Relaxed structures: Mo2SSe2Te

In Mo2SSe2Te, one Te atom in 4 was replaced by P or Sb. All runs used one cell of 24 atoms, in which the atoms and the lattice relaxed.

P substituting for Te in Mo2SSe2Te (P3m1), 1 in 4, relaxed in PBE+D3(BJ) (GPAW):
{"group": "P3m1", "cell": {"a": 6.568, "c": 12.595}, "sites": [["Mo", "1a", 0, 0, 0.2581], ["Mo", "1c", "2/3", "1/3", 0.7327], ["Mo", "3d", 0.0006, 0.5003, 0.2572], ["Mo", "3d", 0.1624, 0.3248, 0.7324], ["P", "1a", 0, 0, 0.8601], ["S", "1a", 0, 0, 0.612], ["S", "3d", 0.5006, 0.0012, 0.6182], ["Se", "1c", "2/3", "1/3", 0.1254], ["Se", "1c", "2/3", "1/3", 0.3896], ["Se", "3d", 0.1656, 0.3312, 0.1245], ["Se", "3d", 0.167, 0.3341, 0.3899], ["Te", "3d", 0.0011, 0.5006, 0.8851]]}

Sb substituting for Te in Mo2SSe2Te (P3m1), 1 in 4, relaxed in PBE+D3(BJ) (GPAW):
{"group": "P3m1", "cell": {"a": 6.598, "c": 12.684}, "sites": [["Mo", "1a", 0, 0, 0.2581], ["Mo", "1c", "2/3", "1/3", 0.7289], ["Mo", "3d", 0.0001, 0.5, 0.2585], ["Mo", "3d", 0.1661, 0.3322, 0.7279], ["S", "1a", 0, 0, 0.6146], ["S", "3d", 0.5005, 0.0011, 0.6149], ["Sb", "1a", 0, 0, 0.8874], ["Se", "1c", "2/3", "1/3", 0.127], ["Se", "1c", "2/3", "1/3", 0.3894], ["Se", "3d", 0.1666, 0.3331, 0.3894], ["Se", "3d", 0.1668, 0.3336, 0.1268], ["Te", "3d", 0.0008, 0.5004, 0.8807]]}
